Relaxed structures: SnPtS4

Biaxial strain was applied to SnPtS4 in the (0001) plane. Positive strain is tensile. The atoms and the rest of the lattice relaxed, so that the only stress is the imposed one.

SnPtS4 (P-3m1), +0.75% biaxial strain in the (0001) plane, relaxed in PBE+D3(BJ) (GPAW):
{"group": "P-3m1", "cell": {"a": 3.643, "c": 10.504}, "sites": [["Pt", "1a", 0, 0, 0], ["S", "2d", "1/3", "2/3", 0.1121], ["S", "2d", "1/3", "2/3", 0.6413], ["Sn", "1b", 0, 0, 0.5]]}

SnPtS4 (P-3m1), +1.5% biaxial strain in the (0001) plane, relaxed in PBE+D3(BJ) (GPAW):
{"group": "P-3m1", "cell": {"a": 3.67, "c": 10.378}, "sites": [["Pt", "1a", 0, 0, 0], ["S", "2d", "1/3", "2/3", 0.112], ["S", "2d", "1/3", "2/3", 0.642], ["Sn", "1b", 0, 0, 0.5]]}

SnPtS4 (P-3m1), +2.25% biaxial strain in the (0001) plane, relaxed in PBE+D3(BJ) (GPAW):
{"group": "P-3m1", "cell": {"a": 3.697, "c": 10.25}, "sites": [["Pt", "1a", 0, 0, 0], ["S", "2d", "1/3", "2/3", 0.112], ["S", "2d", "1/3", "2/3", 0.6428], ["Sn", "1b", 0, 0, 0.5]]}

SnPtS4 (P-3m1), +2.25% biaxial strain in the (0001) plane, other dimensions held, relaxed in PBE+D3(BJ) (GPAW):
{"group": "P-3m1", "cell": {"a": 3.697, "c": 10.628}, "sites": [["Pt", "1a", 0, 0, 0], ["S", "2d", "1/3", "2/3", 0.1086], ["S", "2d", "1/3", "2/3", 0.6383], ["Sn", "1b", 0, 0, 0.5]]}
